PbFe2S3 (Cmcm)

This crystal was derived from BaFe2S3 (Cmcm) by replacing Ba by Pb.

The geometry is from PBEsol (GPAW, 550 eV cutoff) under symmetry constraints. Single-point runs followed with r2SCAN (VASP). Values from the machine-learned potential SevenNet-0 and PBE (VASP) follow a separate relaxation.

Computing times, on virtual CPUs of a shared server
Method | k-points | One run
PBEsol (GPAW) | 5×5×6 | 4 min on 8 CPUs
PBE (VASP) | 5×5×6 | not given
r2SCAN (VASP) | 5×5×6 | not given
SevenNet-0 | n/a | under 1 s on 1 CPU
One run is the wall time to compute the 12-atom cell from scratch, at fixed geometry with those k-points, plus any analysis of its bands, orbitals and charges, which differs between methods.

The cell's proportions changed by 22% as it relaxed. A machine-learned potential finds that this structure, once disturbed, distorts and gains at least 37 meV per atom. The density of states is a broadened average over interpolated bands, and can be 20% or more from the value at the Fermi level itself. The formation energy's elemental references include the S8 molecule. The spins were started parallel, and another order may lie lower.

{"space_group": "Cmcm (No. 63)", "abc_angstrom": [7.452, 11.022, 5.114], "angles": [90, 90, 90], "sites": [["S", "8g", 0.2683, 0.1446, 0.25], ["S", "4c", 0, 0.1082, 0.75], ["Fe", "8e", 0.171, 0, 0], ["Pb", "4c", 0, 0.3511, 0.25]]}

At 0 K, SevenNet-0 finds no imaginary vibration in a supercell of 24 atoms.

Formation energy (eV/atom): PBEsol gives −0.410, SevenNet-0 gives −0.415, PBE gives −0.338
Spin moment per atom (μB): PBEsol gives 0.30, r2SCAN gives 0.76, PBE gives 0.34
Volume per atom (Å³): PBEsol gives 17.50, SevenNet-0 gives 21.04, PBE gives 18.91
Bulk modulus (GPa): SevenNet-0 gives 21
Density of states within 0.4 eV of E_F (states/eV per atom): PBEsol gives 0.77, r2SCAN gives 0.63, PBE gives 0.76

It has no band gap in PBEsol, and the states at the Fermi level are mainly Fe d.